Trigonal CaZrS3 from first principles

This crystal was derived from PbZrS3 (R3m; itself made from BaHfS3 by substitution) by replacing Pb by Ca.

Structure relaxed by PBEsol in the program VASP. Also run on that structure: G0W0@PBE (VASP). Relaxed separately: the machine-learned potential PET-OMat-S.

Computing times, on virtual CPUs of a shared Intel Xeon (Granite Rapids) server
Method | k-points | One run
PBEsol (VASP) | 5×5×5 | not given
r2SCAN+SOC (our DFT code) | 5×5×5 | 67 s on 1 CPU
HSE06@PBE (GPAW) | 3×3×3 | not given
G0W0@PBE (VASP) | 2×2×2 | not given
PET-OMat-S | n/a | under 1 s on 1 CPU
One run is the wall time to compute the 5-atom cell from scratch, at fixed geometry with those k-points, plus any analysis of its bands, orbitals and charges, which differs between methods.

A machine-learned potential finds that this structure, once disturbed, distorts and gains at least 176 meV per atom. The G0W0@PBE gap is rough, as its k-mesh is coarse. The formation energy's elemental references include the S8 molecule.

{"space_group": "R3m (No. 160, hexagonal axes)", "abc_angstrom": [6.914, 6.914, 8.966], "angles": [90, 90, 120], "sites": [["S", "9b", 0.5055, 0.011, 0.037], ["Zr", "3a", 0, 0, 0.516], ["Ca", "3a", 0, 0, 0.9297]]}

Ca has 3 S at 2.80 Å; Zr has 6 S at 2.44 to 2.56 Å.

Property | Method and value
Band gap (eV) | PBEsol gives 0.60, G0W0@PBE gives 1.32
Formation energy (eV/atom) | PBEsol gives −1.587, PET-OMat-S gives −1.559
Volume per atom (Å³) | PBEsol gives 24.75, PET-OMat-S gives 25.61
Harmonic-mean electron mass (m_e) | PBEsol gives 0.396
Harmonic-mean hole mass (m_e) | PBEsol gives 0.71

In PBEsol the gap is indirect; the valence edge is mainly S p; the conduction edge is mainly Zr d. The hybrid HSE06@PBE in the program GPAW disagrees on the band gap, giving 1.68 eV.

At 0 K, PET-OMat-S finds it unstable, with imaginary vibration at the zone centre (down to 85i cm⁻¹).